Relaxed structures: WCrP2Cl2

Hydrostatic pressure was applied to WCrP2Cl2. The atoms and the lattice relaxed at each pressure.

WCrP2Cl2 (P-6m2), at 0.5 GPa, relaxed in rev-vdW-DF2 (VASP):
{"group": "P-6m2", "cell": {"a": 2.956, "c": 12.791}, "sites": [["Cl", "2g", 0, 0, 0.1454], ["Cr", "1b", 0, 0, 0.5], ["P", "2i", "2/3", "1/3", 0.3729], ["W", "1e", "2/3", "1/3", 0]]}

WCrP2Cl2 (P-6m2), at 1 GPa, relaxed in rev-vdW-DF2 (VASP):
{"group": "P-6m2", "cell": {"a": 2.953, "c": 12.718}, "sites": [["Cl", "2g", 0, 0, 0.1462], ["Cr", "1b", 0, 0, 0.5], ["P", "2i", "2/3", "1/3", 0.3724], ["W", "1e", "2/3", "1/3", 0]]}

WCrP2Cl2 (P-6m2), at 1.5 GPa, relaxed in rev-vdW-DF2 (VASP):
{"group": "P-6m2", "cell": {"a": 2.95, "c": 12.65}, "sites": [["Cl", "2g", 0, 0, 0.1469], ["Cr", "1b", 0, 0, 0.5], ["P", "2i", "2/3", "1/3", 0.3719], ["W", "1e", "2/3", "1/3", 0]]}
